Relaxed structures: Pb3Zn3V2TeO14

In Pb3Zn3V2TeO14, one Pb atom in 6 was replaced by Al, Sb or Bi. All runs used one cell of 46 atoms, in which the atoms and the lattice relaxed.

Pb3Zn3V2TeO14 (P321), relaxed in r2SCAN:
{"group": "P321", "cell": {"a": 8.636, "c": 5.19}, "sites": [["O", "2d", "1/3", "2/3", 0.2262], ["O", "6g", 0.0873, 0.2101, 0.2131], ["O", "6g", 0.1917, 0.7355, 0.6713], ["Pb", "3e", 0, 0.3931, 0], ["Te", "1a", 0, 0, 0], ["V", "2d", "1/3", "2/3", 0.5492], ["Zn", "3f", 0, 0.7574, 0.5]]}

Pb3Zn3V2TeO14 (P321), relaxed in PBEsol:
{"group": "P321", "cell": {"a": 8.589, "c": 5.18}, "sites": [["O", "2d", "1/3", "2/3", 0.2293], ["O", "6g", 0.0857, 0.2119, 0.2156], ["O", "6g", 0.1859, 0.7288, 0.6782], ["Pb", "3e", 0, 0.3972, 0], ["Te", "1a", 0, 0, 0], ["V", "2d", "1/3", "2/3", 0.5536], ["Zn", "3f", 0, 0.7581, 0.5]]}

Pb3Zn3V2TeO14 (P321), relaxed in HSE06:
{"group": "P321", "cell": {"a": 8.71, "c": 5.195}, "sites": [["O", "2d", "1/3", "2/3", 0.7676], ["O", "6g", 0.0879, 0.8803, 0.7887], ["O", "6g", 0.1941, 0.4578, 0.3315], ["Pb", "3e", 0, 0.6141, 0], ["Te", "1a", 0, 0, 0], ["V", "2d", "1/3", "2/3", 0.4494], ["Zn", "3f", 0, 0.2453, 0.5]]}

Al substituting for Pb in Pb3Zn3V2TeO14 (P321), 1 in 6, spin-polarized, relaxed in r2SCAN:
{"group": "C2", "cell": {"a": 14.651, "b": 9.107, "c": 10.332, "beta": 93.74}, "sites": [["Al", "2a", 0, 0.6979, 0], ["O", "4c", 0.0424, 0.8352, 0.3925], ["O", "4c", 0.0482, 0.8314, 0.8978], ["O", "4c", 0.0612, 0.1239, 0.3891], ["O", "4c", 0.067, 0.1537, 0.8898], ["O", "4c", 0.0743, 0.3929, 0.6613], ["O", "4c", 0.0846, 0.6057, 0.0971], ["O", "4c", 0.1117, 0.007, 0.6109], ["O", "4c", 0.1128, 0.3214, 0.193], ["O", "4c", 0.1175, 0.0137, 0.1124], ["O", "4c", 0.1441, 0.6817, 0.6762], ["O", "4c", 0.1527, 0.5562, 0.3589], ["O", "4c", 0.1882, 0.4789, 0.8746], ["O", "4c", 0.2367, 0.9891, 0.8416], ["O", "4c", 0.239, 0.9528, 0.3691], ["Pb", "2b", 0, 0.6122, 0.5], ["Pb", "4c", 0.2093, 0.1776, 0.0094], ["Pb", "4c", 0.2165, 0.1625, 0.5142], ["Te", "2a", 0, 0.016, 0], ["Te", "2b", 0, 0.9904, 0.5], ["V", "4c", 0.1518, 0.4956, 0.2031], ["V", "4c", 0.1651, 0.5, 0.7177], ["Zn", "4c", 0.0025, 0.2466, 0.7443], ["Zn", "4c", 0.1177, 0.9391, 0.2795], ["Zn", "4c", 0.1265, 0.8768, 0.7605]]}

Al substituting for Pb in Pb3Zn3V2TeO14 (P321), 1 in 6, spin-polarized, relaxed in PBEsol:
{"group": "C2", "cell": {"a": 14.613, "b": 9.069, "c": 10.324, "beta": 93.64}, "sites": [["Al", "2a", 0, 0.6966, 0], ["O", "4c", 0.0424, 0.8347, 0.3916], ["O", "4c", 0.0483, 0.8309, 0.8972], ["O", "4c", 0.0635, 0.1259, 0.3887], ["O", "4c", 0.0676, 0.1546, 0.8894], ["O", "4c", 0.07, 0.3993, 0.6638], ["O", "4c", 0.0854, 0.6045, 0.0968], ["O", "4c", 0.1119, 0.0106, 0.6125], ["O", "4c", 0.1141, 0.3186, 0.1898], ["O", "4c", 0.1185, 0.0113, 0.112], ["O", "4c", 0.1477, 0.6837, 0.6743], ["O", "4c", 0.1512, 0.5534, 0.3597], ["O", "4c", 0.1883, 0.481, 0.8751], ["O", "4c", 0.2361, 0.9896, 0.8414], ["O", "4c", 0.241, 0.945, 0.37], ["Pb", "2b", 0, 0.6096, 0.5], ["Pb", "4c", 0.2095, 0.1787, 0.0106], ["Pb", "4c", 0.2203, 0.161, 0.5144], ["Te", "2a", 0, 0.0156, 0], ["Te", "2b", 0, 0.9916, 0.5], ["V", "4c", 0.1521, 0.4943, 0.2029], ["V", "4c", 0.1645, 0.5006, 0.7178], ["Zn", "4c", 0.0016, 0.2465, 0.745], ["Zn", "4c", 0.1188, 0.9414, 0.2808], ["Zn", "4c", 0.1262, 0.8777, 0.7598]]}

Al substituting for Pb in Pb3Zn3V2TeO14 (P321), 1 in 6, spin-polarized, relaxed in HSE06:
{"group": "C2", "cell": {"a": 14.768, "b": 9.219, "c": 10.372, "beta": 94.05}, "sites": [["Al", "2a", 0, 0.6973, 0], ["O", "4c", 0.0435, 0.8393, 0.395], ["O", "4c", 0.0476, 0.8297, 0.8985], ["O", "4c", 0.0598, 0.1235, 0.391], ["O", "4c", 0.065, 0.1468, 0.89], ["O", "4c", 0.0791, 0.3889, 0.6639], ["O", "4c", 0.0855, 0.6034, 0.0928], ["O", "4c", 0.1096, 0.3271, 0.1954], ["O", "4c", 0.1102, 0.0049, 0.6118], ["O", "4c", 0.1157, 0.0146, 0.1137], ["O", "4c", 0.1383, 0.6792, 0.6736], ["O", "4c", 0.1541, 0.5612, 0.3508], ["O", "4c", 0.1913, 0.4852, 0.8688], ["O", "4c", 0.2381, 0.9833, 0.844], ["O", "4c", 0.2392, 0.9629, 0.3726], ["Pb", "2b", 0, 0.6236, 0.5], ["Pb", "4c", 0.207, 0.168, 0.0074], ["Pb", "4c", 0.2144, 0.1572, 0.5207], ["Te", "2a", 0, 0.0117, 0], ["Te", "2b", 0, 0.9916, 0.5], ["V", "4c", 0.1513, 0.4954, 0.1994], ["V", "4c", 0.1652, 0.5025, 0.7144], ["Zn", "4c", 0.0037, 0.2465, 0.7443], ["Zn", "4c", 0.1186, 0.9448, 0.2828], ["Zn", "4c", 0.1263, 0.8735, 0.7615]]}

Sb substituting for Pb in Pb3Zn3V2TeO14 (P321), 1 in 6, spin-polarized, relaxed in r2SCAN:
{"group": "C2", "cell": {"a": 14.833, "b": 8.689, "c": 10.356, "beta": 91.14}, "sites": [["O", "4c", 0.0388, 0.8267, 0.3895], ["O", "4c", 0.0554, 0.8085, 0.8954], ["O", "4c", 0.0608, 0.1396, 0.3936], ["O", "4c", 0.0649, 0.1644, 0.8939], ["O", "4c", 0.0721, 0.4069, 0.6737], ["O", "4c", 0.1061, 0.3562, 0.1727], ["O", "4c", 0.107, 0.0332, 0.1208], ["O", "4c", 0.1093, 0.0075, 0.6054], ["O", "4c", 0.1155, 0.6746, 0.1492], ["O", "4c", 0.1663, 0.5279, 0.387], ["O", "4c", 0.1739, 0.4827, 0.8961], ["O", "4c", 0.1753, 0.6774, 0.6811], ["O", "4c", 0.228, 0.992, 0.8331], ["O", "4c", 0.2397, 0.8901, 0.3278], ["Pb", "2b", 0, 0.5899, 0.5], ["Pb", "4c", 0.2023, 0.2059, 0.01], ["Pb", "4c", 0.2072, 0.1891, 0.5041], ["Sb", "2a", 0, 0.6442, 0], ["Te", "2a", 0, 0.0213, 0], ["Te", "2b", 0, 0.9929, 0.5], ["V", "4c", 0.1653, 0.5127, 0.2237], ["V", "4c", 0.1698, 0.4892, 0.7355], ["Zn", "4c", 0.0045, 0.245, 0.2512], ["Zn", "4c", 0.1175, 0.8749, 0.2495], ["Zn", "4c", 0.1271, 0.8713, 0.7502]]}

Sb substituting for Pb in Pb3Zn3V2TeO14 (P321), 1 in 6, spin-polarized, relaxed in PBEsol:
{"group": "C2", "cell": {"a": 14.764, "b": 8.661, "c": 10.34, "beta": 90.97}, "sites": [["O", "4c", 0.0395, 0.8256, 0.3893], ["O", "4c", 0.0545, 0.8113, 0.8958], ["O", "4c", 0.0632, 0.1414, 0.3939], ["O", "4c", 0.0661, 0.1634, 0.8915], ["O", "4c", 0.0695, 0.4102, 0.6736], ["O", "4c", 0.1049, 0.3557, 0.1693], ["O", "4c", 0.1087, 0.0323, 0.1205], ["O", "4c", 0.1095, 0.0104, 0.6075], ["O", "4c", 0.1154, 0.6741, 0.1484], ["O", "4c", 0.1657, 0.5248, 0.3867], ["O", "4c", 0.1698, 0.4878, 0.8974], ["O", "4c", 0.1756, 0.6784, 0.6792], ["O", "4c", 0.2283, 0.9895, 0.8353], ["O", "4c", 0.2417, 0.8862, 0.3246], ["Pb", "2b", 0, 0.5878, 0.5], ["Pb", "4c", 0.202, 0.2069, 0.0085], ["Pb", "4c", 0.209, 0.1899, 0.506], ["Sb", "2a", 0, 0.6412, 0], ["Te", "2a", 0, 0.0186, 0], ["Te", "2b", 0, 0.9937, 0.5], ["V", "4c", 0.1648, 0.5111, 0.2226], ["V", "4c", 0.168, 0.4907, 0.736], ["Zn", "4c", 0.0047, 0.2432, 0.2514], ["Zn", "4c", 0.1183, 0.8746, 0.2492], ["Zn", "4c", 0.1271, 0.8717, 0.7504]]}

Sb substituting for Pb in Pb3Zn3V2TeO14 (P321), 1 in 6, spin-polarized, relaxed in HSE06:
{"group": "C2", "cell": {"a": 14.96, "b": 8.752, "c": 10.36, "beta": 91.42}, "sites": [["O", "4c", 0.0398, 0.8292, 0.3915], ["O", "4c", 0.0541, 0.8111, 0.8954], ["O", "4c", 0.06, 0.1385, 0.3947], ["O", "4c", 0.0635, 0.1623, 0.8945], ["O", "4c", 0.0741, 0.4047, 0.6723], ["O", "4c", 0.1055, 0.3585, 0.173], ["O", "4c", 0.1059, 0.0318, 0.1202], ["O", "4c", 0.1075, 0.007, 0.6062], ["O", "4c", 0.1162, 0.6745, 0.1488], ["O", "4c", 0.1668, 0.5299, 0.3822], ["O", "4c", 0.1718, 0.6757, 0.6789], ["O", "4c", 0.1761, 0.4811, 0.8905], ["O", "4c", 0.2297, 0.9906, 0.8335], ["O", "4c", 0.2397, 0.8966, 0.3332], ["Pb", "2b", 0, 0.5982, 0.5], ["Pb", "4c", 0.1987, 0.2022, 0.0106], ["Pb", "4c", 0.2052, 0.1812, 0.5047], ["Sb", "2a", 0, 0.6495, 0], ["Te", "2a", 0, 0.0208, 0], ["Te", "2b", 0, 0.9935, 0.5], ["V", "4c", 0.165, 0.513, 0.2214], ["V", "4c", 0.1699, 0.4892, 0.7319], ["Zn", "4c", 0.0043, 0.2475, 0.2521], ["Zn", "4c", 0.1191, 0.8742, 0.2506], ["Zn", "4c", 0.1285, 0.8701, 0.751]]}

Bi substituting for Pb in Pb3Zn3V2TeO14 (P321), 1 in 6, spin-polarized, relaxed in r2SCAN:
{"group": "C2", "cell": {"a": 14.901, "b": 8.578, "c": 10.412, "beta": 91.13}, "sites": [["Bi", "2a", 0, 0.3925, 0], ["O", "4c", 0.0446, 0.1684, 0.6063], ["O", "4c", 0.0486, 0.1703, 0.1026], ["O", "4c", 0.0621, 0.8526, 0.1096], ["O", "4c", 0.064, 0.8509, 0.6068], ["O", "4c", 0.0818, 0.6142, 0.3429], ["O", "4c", 0.0926, 0.6422, 0.8505], ["O", "4c", 0.1027, 0.9762, 0.3912], ["O", "4c", 0.1033, 0.982, 0.894], ["O", "4c", 0.1126, 0.3346, 0.8414], ["O", "4c", 0.1411, 0.5013, 0.1056], ["O", "4c", 0.1518, 0.5176, 0.6117], ["O", "4c", 0.1584, 0.3152, 0.3273], ["O", "4c", 0.2312, 0.0246, 0.1625], ["O", "4c", 0.2382, 0.0858, 0.6965], ["Pb", "2b", 0, 0.4098, 0.5], ["Pb", "4c", 0.1908, 0.7708, 0.4969], ["Pb", "4c", 0.1909, 0.7859, 0.0013], ["Te", "2a", 0, 0, 0], ["Te", "2b", 0, 0.0018, 0.5], ["V", "4c", 0.1614, 0.5027, 0.7752], ["V", "4c", 0.1616, 0.5002, 0.2657], ["Zn", "4c", 0.0027, 0.7595, 0.7495], ["Zn", "4c", 0.1175, 0.1306, 0.7563], ["Zn", "4c", 0.1268, 0.1124, 0.249]]}

Bi substituting for Pb in Pb3Zn3V2TeO14 (P321), 1 in 6, spin-polarized, relaxed in PBEsol:
{"group": "C2", "cell": {"a": 14.828, "b": 8.535, "c": 10.388, "beta": 91.45}, "sites": [["Bi", "2a", 0, 0.3986, 0], ["O", "4c", 0.043, 0.1721, 0.6083], ["O", "4c", 0.0482, 0.1722, 0.1044], ["O", "4c", 0.0633, 0.852, 0.1113], ["O", "4c", 0.065, 0.8513, 0.6089], ["O", "4c", 0.0795, 0.6059, 0.3426], ["O", "4c", 0.0907, 0.6382, 0.8525], ["O", "4c", 0.1047, 0.9802, 0.8941], ["O", "4c", 0.1048, 0.976, 0.3925], ["O", "4c", 0.1155, 0.3331, 0.8444], ["O", "4c", 0.1426, 0.5003, 0.1042], ["O", "4c", 0.1531, 0.5152, 0.6137], ["O", "4c", 0.1681, 0.3128, 0.3264], ["O", "4c", 0.231, 0.0268, 0.1585], ["O", "4c", 0.2393, 0.0966, 0.696], ["Pb", "2b", 0, 0.4157, 0.5], ["Pb", "4c", 0.1932, 0.7687, 0.4988], ["Pb", "4c", 0.1935, 0.787, 0.0039], ["Te", "2a", 0, 0.0005, 0], ["Te", "2b", 0, 0.0027, 0.5], ["V", "4c", 0.1614, 0.5024, 0.7778], ["V", "4c", 0.1633, 0.4998, 0.2651], ["Zn", "4c", 0.0021, 0.7588, 0.7491], ["Zn", "4c", 0.117, 0.1295, 0.7567], ["Zn", "4c", 0.1271, 0.1123, 0.2497]]}
